Computed properties of V4S2Te3Se3 (Pm)

This crystal was modelled from Mo2STe3 (Pmn21; itself made from MoTe2 by substitution) by replacing 50% of the Te by Se in an ordered pattern, then replacing Mo by W, then replacing W by V.

How was it computed?
The geometry is from r2SCAN+rVV10 (our DFT code, 500 eV cutoff) under symmetry constraints. Single-point runs followed with the hybrid HSE06 (our DFT code).

Computing times, on virtual CPUs of a shared AMD EPYC server
Method | k-points | One run
r2SCAN+rVV10 (our DFT code) | 9×5×2 | 2.1 min on 4 CPUs
r2SCAN+rVV10 (VASP) | 9×5×2 | not given
r2SCAN (our DFT code) | 9×5×2 | 3.4 min on 1 CPU
HISS (our DFT code) | 5×3×1 | 5.4 min on 2 CPUs
HSE06 (our DFT code) | 9×5×2 | 7.7 min on 8 CPUs
One run is the wall time to compute the 12-atom cell from scratch, at fixed geometry with those k-points, plus any analysis of its bands, orbitals and charges, which differs between methods.

r2SCAN+rVV10 tends to overstate a metal's moments. The formation energy's elemental references include the S8 molecule. HSE06 tends to make a metal's bands too wide and its moments too large, so a GGA is often nearer to measurement. The density of states is a broadened average over interpolated bands, and can be 20% or more from the value at the Fermi level itself. Bulk V4S2Te3Se3 was computed with parallel spins. At its relaxed geometry under rVV10, the lower of two antiparallel starts ends within 15 meV per magnetic atom, so the true order is left open. That test may not hold for r2SCAN+rVV10, which finds much larger moments.

Where are the atoms?
data_V4S2Te3Se3
_symmetry_space_group_name_H-M 'Pm'
_symmetry_Int_Tables_number 6
_cell_length_a 5.885
_cell_length_b 3.397
_cell_length_c 13.101
_cell_angle_alpha 90
_cell_angle_beta 90.7
_cell_angle_gamma 90
loop_
_atom_site_label
_atom_site_fract_x
_atom_site_fract_y
_atom_site_fract_z
S1 0.4092 0 0.6353
S2 0.5851 0.5 0.1375
V1 0.0837 0 0.7368
V2 0.9096 0.5 0.2441
V3 0.5722 0.5 0.737
V4 0.4328 0 0.2452
Te1 0.0929 0 0.3829
Te2 0.9146 0.5 0.8764
Se1 0.9074 0.5 0.6231
Se2 0.0856 0 0.1312
Se3 0.591 0.5 0.3693
Te3 0.4157 0 0.8811

What does the calculation predict?
Property | Method and value
Formation energy (eV/atom) | r2SCAN+rVV10 gives −0.741
Spin moment per atom (μB) | r2SCAN+rVV10 gives 0.33, HSE06 gives 0.33
Volume per atom (Å³) | r2SCAN+rVV10 gives 21.82
Density of states within 0.4 eV of E_F (states/eV per atom) | r2SCAN+rVV10 gives 0.36, HSE06 gives 0.12

It has no band gap in r2SCAN+rVV10, and the states at the Fermi level are mainly V d. It has none in HSE06 either. LDA in the program VASP disagrees on the density of states within 0.4 eV of E_F, giving 0.70 states/eV per atom. Local-orbital LDA in the program SIESTA disagrees on the density of states within 0.4 eV of E_F, giving 0.61 states/eV per atom.